Relaxed structures: LaSc3Al8

In LaSc3Al8, one Sc atom in 9 (next to 12 Al, 1 La and 3 Sc) was replaced by Nb, Er or Hf. All runs used one cell of 36 atoms, in which the atoms and the lattice relaxed.

LaSc3Al8 (P3m1), relaxed in r2SCAN:
{"group": "P3m1", "cell": {"a": 5.442, "c": 8.966}, "sites": [["Al", "1b", "1/3", "2/3", 0.4372], ["Al", "1b", "1/3", "2/3", 0.9299], ["Al", "3d", 0.1625, 0.325, 0.6752], ["Al", "3d", 0.5041, 0.0082, 0.1951], ["La", "1a", 0, 0, 0.9995], ["Sc", "1a", 0, 0, 0.3677], ["Sc", "1c", "2/3", "1/3", 0.4986], ["Sc", "1c", "2/3", "1/3", 0.8571]]}

LaSc3Al8 (P3m1), relaxed in PBEsol:
{"group": "P3m1", "cell": {"a": 5.42, "c": 8.903}, "sites": [["Al", "1b", "1/3", "2/3", 0.0695], ["Al", "1b", "1/3", "2/3", 0.5629], ["Al", "3d", 0.1623, 0.3245, 0.3242], ["Al", "3d", 0.5044, 0.0087, 0.8058], ["La", "1a", 0, 0, 0.0002], ["Sc", "1a", 0, 0, 0.6329], ["Sc", "1c", "2/3", "1/3", 0.1427], ["Sc", "1c", "2/3", "1/3", 0.5012]]}

LaSc3Al8 (P3m1), relaxed in HSE06:
{"group": "P3m1", "cell": {"a": 5.449, "c": 8.992}, "sites": [["Al", "1b", "1/3", "2/3", 0.0703], ["Al", "1b", "1/3", "2/3", 0.5625], ["Al", "3d", 0.1621, 0.3242, 0.3247], ["Al", "3d", 0.5042, 0.0085, 0.8048], ["La", "1a", 0, 0, 0.9999], ["Sc", "1a", 0, 0, 0.6326], ["Sc", "1c", "2/3", "1/3", 0.1443], ["Sc", "1c", "2/3", "1/3", 0.5013]]}

Nb substituting for Sc (next to 12 Al, 1 La and 3 Sc) in LaSc3Al8 (P3m1), 1 in 9, relaxed in r2SCAN:
{"group": "P31m", "cell": {"a": 9.36, "c": 8.984}, "sites": [["Al", "3c", 0, 0.1616, 0.6719], ["Al", "3c", 0, 0.3298, 0.4375], ["Al", "3c", 0, 0.3336, 0.9295], ["Al", "3c", 0, 0.5032, 0.1973], ["Al", "6d", 0.1609, 0.8314, 0.1974], ["Al", "6d", 0.1706, 0.5037, 0.6743], ["La", "1a", 0, 0, 0.9961], ["La", "2b", "1/3", "2/3", 0.0001], ["Nb", "1a", 0, 0, 0.3685], ["Sc", "2b", "1/3", "2/3", 0.369], ["Sc", "3c", 0, 0.6665, 0.8558], ["Sc", "3c", 0, 0.6711, 0.4977]]}

Nb substituting for Sc (next to 12 Al, 1 La and 3 Sc) in LaSc3Al8 (P3m1), 1 in 9, relaxed in PBEsol:
{"group": "P31m", "cell": {"a": 9.321, "c": 8.921}, "sites": [["Al", "3c", 0, 0.1614, 0.6726], ["Al", "3c", 0, 0.3294, 0.4374], ["Al", "3c", 0, 0.3336, 0.9301], ["Al", "3c", 0, 0.5036, 0.1965], ["Al", "6d", 0.1607, 0.8312, 0.1964], ["Al", "6d", 0.1709, 0.5039, 0.675], ["La", "1a", 0, 0, 0.9963], ["La", "2b", "1/3", "2/3", 0.0004], ["Nb", "1a", 0, 0, 0.3678], ["Sc", "2b", "1/3", "2/3", 0.3686], ["Sc", "3c", 0, 0.6665, 0.8563], ["Sc", "3c", 0, 0.6711, 0.498]]}

Nb substituting for Sc (next to 12 Al, 1 La and 3 Sc) in LaSc3Al8 (P3m1), 1 in 9, relaxed in HSE06:
{"group": "P31m", "cell": {"a": 9.363, "c": 9.012}, "sites": [["Al", "3c", 0, 0.1613, 0.6721], ["Al", "3c", 0, 0.3291, 0.4378], ["Al", "3c", 0, 0.3336, 0.9293], ["Al", "3c", 0, 0.5031, 0.1979], ["Al", "6d", 0.1607, 0.8313, 0.1977], ["Al", "6d", 0.1709, 0.504, 0.6741], ["La", "1a", 0, 0, 0.9971], ["La", "2b", "1/3", "2/3", 0.0005], ["Nb", "1a", 0, 0, 0.3683], ["Sc", "2b", "1/3", "2/3", 0.3688], ["Sc", "3c", 0, 0.6667, 0.8543], ["Sc", "3c", 0, 0.6718, 0.4978]]}

Hf substituting for Sc (next to 12 Al, 1 La and 3 Sc) in LaSc3Al8 (P3m1), 1 in 9, relaxed in r2SCAN:
{"group": "P31m", "cell": {"a": 9.392, "c": 8.988}, "sites": [["Al", "3c", 0, 0.162, 0.6727], ["Al", "3c", 0, 0.3313, 0.4374], ["Al", "3c", 0, 0.3336, 0.9294], ["Al", "3c", 0, 0.5036, 0.1962], ["Al", "6d", 0.1616, 0.8306, 0.1964], ["Al", "6d", 0.1708, 0.5039, 0.675], ["Hf", "1a", 0, 0, 0.3682], ["La", "1a", 0, 0, 0.9953], ["La", "2b", "1/3", "2/3", 0.0002], ["Sc", "2b", "1/3", "2/3", 0.3686], ["Sc", "3c", 0, 0.6661, 0.8568], ["Sc", "3c", 0, 0.6678, 0.4984]]}

Hf substituting for Sc (next to 12 Al, 1 La and 3 Sc) in LaSc3Al8 (P3m1), 1 in 9, relaxed in PBEsol:
{"group": "P31m", "cell": {"a": 9.355, "c": 8.923}, "sites": [["Al", "3c", 0, 0.1618, 0.6734], ["Al", "3c", 0, 0.3313, 0.4373], ["Al", "3c", 0, 0.3336, 0.93], ["Al", "3c", 0, 0.504, 0.1954], ["Al", "6d", 0.1614, 0.8302, 0.1954], ["Al", "6d", 0.171, 0.5041, 0.6757], ["Hf", "1a", 0, 0, 0.3675], ["La", "1a", 0, 0, 0.9958], ["La", "2b", "1/3", "2/3", 0.0004], ["Sc", "2b", "1/3", "2/3", 0.3681], ["Sc", "3c", 0, 0.6662, 0.8572], ["Sc", "3c", 0, 0.6679, 0.4987]]}

Hf substituting for Sc (next to 12 Al, 1 La and 3 Sc) in LaSc3Al8 (P3m1), 1 in 9, relaxed in HSE06:
{"group": "P31m", "cell": {"a": 9.4, "c": 9.018}, "sites": [["Al", "3c", 0, 0.1616, 0.6729], ["Al", "3c", 0, 0.3312, 0.4377], ["Al", "3c", 0, 0.3336, 0.9291], ["Al", "3c", 0, 0.5037, 0.1966], ["Al", "6d", 0.1615, 0.8304, 0.1966], ["Al", "6d", 0.1711, 0.5041, 0.675], ["Hf", "1a", 0, 0, 0.368], ["La", "1a", 0, 0, 0.9959], ["La", "2b", "1/3", "2/3", 0.0006], ["Sc", "2b", "1/3", "2/3", 0.3684], ["Sc", "3c", 0, 0.6661, 0.8553], ["Sc", "3c", 0, 0.6678, 0.4986]]}
